Monoclinic MgSnAl4O8 from first principles

The starting structure is that of MgAl2O4 (Imma), with 1/2 of the Mg replaced by Sn in one ordered arrangement.

Method
The geometry is from PBEsol (VASP, 520 eV cutoff) under symmetry constraints. Values from the machine-learned potential SevenNet-l3i5 follow a separate relaxation.

Computing times, on virtual CPUs of a shared server
Method | k-points | One run
PBEsol (VASP) | 6×6×7 | 4.5 min on 2 CPUs
SevenNet-l3i5 | n/a | 1 s on 1 CPU
One run is the wall time to compute the 14-atom cell from scratch, at fixed geometry with those k-points, plus any analysis of its bands, orbitals and charges, which differs between methods.

A machine-learned potential finds that this structure, once disturbed, distorts and gains at least 173 meV per atom.

Structure
The crystal is monoclinic, C2/m (No. 12), with a = 10.081 Å, b = 5.989 Å, c = 5.859 Å, β = 123.4°. Its sites are O 8j (0.4750, 0.265, 0.201), 4i (0.2431, 0, 0.743), 4i (0.2305, 0, 0.202); Mg 2b (0, 1/2, 0); Al 4i (0.1084, 0, 0.348), 4e (1/4, 1/4, 0); Sn 2d (0, 1/2, 1/2). Mg has 6 O at 2.07 to 2.16 Å; Sn has 6 O at 2.27 to 2.28 Å.

Properties
Property | Method and value
Band gap (eV) | PBEsol gives 0.48
Formation energy (eV/atom) | PBEsol gives −2.509, SevenNet-l3i5 gives −2.404
Volume per atom (Å³) | PBEsol gives 10.55, SevenNet-l3i5 gives 10.79
Bulk modulus (GPa) | SevenNet-l3i5 gives 163
Harmonic-mean electron mass (m_e) | PBEsol gives 0.644

In PBEsol the gap is indirect; the valence edge is mainly O p and Sn s; the conduction edge is mainly Al s, Sn s and O s.

Stability
At 0 K, SevenNet-l3i5 finds it unstable, with imaginary vibration at the zone centre (down to 118i cm⁻¹).